Rh2B (P63/mmc)

This crystal was derived from Pt2B (P63/mmc) by replacing Pt by Ag, then replacing Ag by Rh.

r2SCAN: meta-GGA DFT (our DFT code), gave the structure
HSE06: hybrid DFT (our DFT code), relaxed for itself
PBEsol: plane-wave DFT (our DFT code), relaxed for itself
PET-OMat-S: machine-learned potential, relaxed for itself

Computing times, on virtual CPUs of a shared AMD EPYC server
Method | k-points | One run
r2SCAN (our DFT code) | 14×14×4 | 28 s on 1 CPU
PBEsol (our DFT code) | 14×14×4 | 25 s on 1 CPU
LAK (VASP) | 14×14×4 | not given
HSE06 (our DFT code) | 11×11×3 | 37 s on 2 CPUs
HSE12 (our DFT code) | 11×11×3 | 42 s on 2 CPUs
RPA@PBEsol (VASP) | n/a | not given
PET-OMat-S | n/a | under 1 s on 1 CPU
PBEsol+DMFT (w2dynamics) | 26×26×6 | not given
One run is the wall time to compute the 6-atom cell from scratch, at fixed geometry with those k-points, plus any analysis of its bands, orbitals and charges, which differs between methods. The RPA's time for a cell covers about twenty starts of its program, on the primitive cell and several k-meshes, which count as one run. DMFT's k-points and times are for primitive cells, which can have fewer atoms, and one run covers its bands and all the iterations of its loop.

r2SCAN: This metal's phonons change too much with the k-mesh or smearing to give. HSE06 tends to make a metal's bands too wide and its moments too large, so a GGA is often nearer to measurement. The density of states is a broadened average over interpolated bands, and can be 20% or more from the value at the Fermi level itself.

The crystal is hexagonal, P63/mmc (No. 194), with a = 2.761 Å, c = 10.450 Å. Its sites are B 2c (1/3, 2/3, 1/4); Rh 4f (2/3, 1/3, 0.1130).

Formation energy (eV/atom): r2SCAN gives −0.253, HSE06 gives −0.343, PBEsol gives −0.264, PET-OMat-S gives −0.252
Volume per atom (Å³): r2SCAN gives 11.50, HSE06 gives 11.33, PBEsol gives 11.30, PET-OMat-S gives 11.73
Bulk modulus (GPa): HSE06 gives 263, PBEsol gives 274, PET-OMat-S gives 221
Density of states at E_F (states/eV per atom): r2SCAN gives 0.81, HSE06 gives 0.65, PBEsol gives 0.79
Shear modulus (GPa): PBEsol gives 105, PET-OMat-S gives 74
Debye temperature from elasticity (K): PBEsol gives 468, PET-OMat-S gives 395
Highest phonon at Γ (cm⁻¹): PET-OMat-S gives 595

It has no band gap in r2SCAN, and the states at the Fermi level are mainly Rh d. It has none in HSE06 or HSE12 either. Dynamical mean-field theory (PBEsol+DMFT in w2dynamics; U = 4.5 eV and J = 0.67 eV on Rh d) describes the paramagnet at 600 K. Such results depend on U and J. The paramagnet is a Fermi liquid. It has a mass enhancement of 1.2 and no large unscreened d moment.

At 0 K, r2SCAN finds no imaginary vibration at the zone centre, though the hybrid HSE12 in our DFT code finds it unstable, with imaginary vibration at the zone centre (down to 138i cm⁻¹). The RPA's numerical error is about 5 meV per atom in a crystal with a clear gap and 15 in one without (40 in a magnetic metal), or at times three times that, so it doesn't resolve smaller differences. In RPA@PBEsol (VASP), at the r2SCAN geometry and so with some strain energy, this crystal's formation energy from the elements is −0.217 eV/atom.